PbCdSn2Se4 (P2/m)

The starting structure is a calculated one from the Alexandria database (agm004857778).

r2SCAN: meta-GGA DFT (our DFT code), gave the structure
PBEsol: plane-wave DFT (our DFT code), relaxed for itself
PET-OMAD-S: machine-learned potential, relaxed for itself

Computing times, on virtual CPUs of a shared AMD EPYC server
Method | k-points | One run
r2SCAN (our DFT code) | 4×6×4 | 84 s on 1 CPU
r2SCAN (VASP) | 4×6×4 | not given
PBEsol (our DFT code) | 4×6×4 | 41 s on 1 CPU
mBJ (VASP) | 4×6×4 | not given
HSE06 (PySCF) | 2×3×2 | not given
HISS (our DFT code) | 2×4×2 | 79 s on 1 CPU
PET-OMAD-S | n/a | under 1 s on 1 CPU
One run is the wall time to compute the 8-atom cell from scratch, at fixed geometry with those k-points, plus any analysis of its bands, orbitals and charges, which differs between methods. Semilocal runs correct the energies, forces and stresses of HISS (our DFT code) for a coarse k-mesh, and a single run's time leaves them out.

data_PbCdSn2Se4
_symmetry_space_group_name_H-M 'P2/m'
_symmetry_Int_Tables_number 10
_cell_length_a 7.304
_cell_length_b 4.235
_cell_length_c 7.347
_cell_angle_alpha 90
_cell_angle_beta 109.49
_cell_angle_gamma 90
loop_
_atom_site_label
_atom_site_fract_x
_atom_site_fract_y
_atom_site_fract_z
Se1 0.2416 0 0.736
Se2 0.25 0.5 0.2611
Cd1 0 0.5 0.5
Sn1 0.5 0.5 0
Sn2 0.5 0 0.5
Pb1 0 0 0

Cd has 6 Se at 2.92 to 2.93 Å; Sn has 6 Se at 2.96 to 3.06 Å; Pb has 6 Se at 3.03 Å.

Property | Method and value
Formation energy (eV/atom) | r2SCAN gives −0.517, PBEsol gives −0.457, PET-OMAD-S gives −0.459
Volume per atom (Å³) | r2SCAN gives 26.78, PBEsol gives 25.88, PET-OMAD-S gives 25.86
Bulk modulus (GPa) | PBEsol gives 58, PET-OMAD-S gives 55
Shear modulus (GPa) | PBEsol gives 25, PET-OMAD-S gives 21
Debye temperature from elasticity (K) | PBEsol gives 212, PET-OMAD-S gives 194
Highest TO phonon at Γ (cm⁻¹) | r2SCAN gives 154, PBEsol gives 152, PET-OMAD-S gives 146

It has no band gap in r2SCAN. It has none in HISS either.

At 0 K, r2SCAN finds a vibration that is very soft or unstable, though PBEsol finds no imaginary vibration at the zone centre.